Relaxed structures: B2NP

One point defect at a time was put into B2NP: B vacancy (site 2 of 6); B vacancy (site 6 of 6). The perfect cell has 24 atoms. Its lattice was held, and the atoms relaxed.

B2NP (Cm), relaxed in PBEsol (VASP):
{"group": "Cm", "cell": {"a": 15.026, "b": 2.869, "c": 4.776, "beta": 90.11}, "sites": [["B", "2a", 0.0365, 0.5, 0.9733], ["B", "2a", 0.1316, 0, 0.4764], ["B", "2a", 0.2207, 0, 0.0445], ["B", "2a", 0.2831, 0.5, 0.4659], ["B", "2a", 0.3955, 0.5, 0.0198], ["B", "2a", 0.4333, 0, 0.5254], ["N", "2a", 0.2322, 0, 0.3697], ["N", "2a", 0.3873, 0.5, 0.3831], ["N", "2a", 0.4373, 0, 0.8823], ["P", "2a", 0.0571, 0.5, 0.3677], ["P", "2a", 0.1073, 0, 0.8666], ["P", "2a", 0.278, 0.5, 0.8752]]}

A neutral B vacancy (site 2 of 6) in B2NP (Cm), 24-atom cell, relaxed in PBEsol (VASP) (doubtful: the result may have an error that comes from the set-up or the analysis):
23
Lattice="0.0044 -2.8687 4.7759 -0.0044 -2.8687 -4.7759 7.5131 1.4343 0.0069" pbc="T T T"
N 3.813 -1.437 -3.039
N 1.659 -2.892 -2.949
B 3.229 -2.801 -2.58
B 1.014 -1.402 -2.273
P 5.99 -1.439 -0.708
P 3.331 -2.874 -0.628
P 3.343 0.002 -0.625
N 0.965 -4.318 -0.542
N 0.956 -1.416 -0.545
B 7.017 -2.89 -0.1
B 7.007 0.019 -0.098
B 1.588 -2.86 0.124
B 1.595 -0.008 0.123
B 4.247 -1.439 0.154
B 4.172 -4.302 0.297
N 4.044 -1.441 1.715
P 6.686 -2.885 1.805
N 1.69 -2.844 1.833
P 6.681 0.018 1.811
B 3.253 -2.932 2.198
B 5.468 -1.435 2.311
B 1.021 -1.455 2.496
P 5.859 -1.433 4.188

A neutral B vacancy (site 6 of 6) in B2NP (Cm), 24-atom cell, relaxed in PBEsol (VASP) (doubtful: the result may have an error that comes from the set-up or the analysis):
23
Lattice="0.0044 -2.8687 4.7759 -0.0044 -2.8687 -4.7759 7.5131 1.4343 0.0069" pbc="T T T"
N 1.844 -3.15 -2.993
N 3.93 -1.448 -3.036
B 3.273 -2.914 -2.544
B 5.423 -1.345 -2.524
N 0.896 -4.075 -0.678
P 5.827 -1.391 -0.669
P 3.292 -2.812 -0.584
P 3.215 0.011 -0.644
N 0.894 -1.473 -0.232
B 7.055 -2.845 -0.113
B 6.958 0.023 -0.106
B 1.496 -2.832 0.145
B 4.125 -4.286 0.205
B 4.19 -1.364 0.258
B 1.675 -0.391 0.372
N 1.692 -2.79 1.743
N 4.196 -1.188 1.724
P 6.757 -2.839 1.789
P 6.678 0.1 1.789
B 2.927 -3.237 2.274
B 5.543 -1.389 2.274
B 1.068 -1.386 2.506
P 5.858 -1.384 4.137
